Sr4Ta3NbO14 (Amm2)

This crystal was modelled from Sr2Ta2O7 (Cmcm) by replacing 25% of the Ta by Nb in an ordered pattern.

Structure relaxed by r2SCAN in the program VASP. Also run on that structure: the hybrid HSE06 (VASP). Relaxed separately: PBEsol (VASP) and the machine-learned potential SevenNet-l3i5.

Computing times, on virtual CPUs of a shared Intel Xeon server
Method | k-points | One run
r2SCAN (VASP) | 5×4×5 | 3.9 min on 8 CPUs
PBEsol (VASP) | 5×4×5 | 2.1 min on 8 CPUs
HSE06 (VASP) | 3×2×3 | 17 min on 16 CPUs
SevenNet-l3i5 | n/a | 1.4 s on 1 CPU
One run is the wall time to compute the 22-atom cell from scratch, at fixed geometry with those k-points, plus any analysis of its bands, orbitals and charges, which differs between methods.

The crystal is orthorhombic, Amm2 (No. 38), with a = 5.712 Å, b = 3.968 Å, c = 27.300 Å. Its sites are O 4c (0.250, 0, 0.0003), 2a (0, 0, 0.5474), 2b (1/2, 0, 0.4532), 2a (0, 0, 0.3500), 2b (1/2, 0, 0.6499), 4c (0.242, 0, 0.9008), 4c (0.258, 0, 0.0997), 4c (0.238, 0, 0.7934), 4c (0.262, 0, 0.2068); Sr 2a (0, 0, 0.7123), 2b (1/2, 0, 0.2867), 2a (0, 0, 0.4460), 2b (1/2, 0, 0.5534); Nb 2a (0, 0, 0.8394); Ta 2b (1/2, 0, 0.1598), 2a (0, 0, 0.0549), 2b (1/2, 0, 0.9450). Ta has 6 O at 1.87 to 2.15 Å; Nb has 6 O at 1.85 to 2.17 Å.

At 0 K, SevenNet-l3i5 finds a vibration that is very soft or unstable.

Property | r2SCAN | HSE06 | PBEsol | SevenNet-l3i5
Band gap (eV) | 3.28 | 4.27 | 2.76 | n/a
Formation energy (eV/atom) | −3.333 | n/a | −3.128 | −3.009
Volume per atom (Å³) | 14.06 | n/a | 13.92 | 14.47
Harmonic-mean electron mass (m_e) | 0.704 | n/a | 0.639 | n/a

In r2SCAN the gap is direct; the valence edge is mainly O p; the conduction edge is mainly Ta d and Nb d.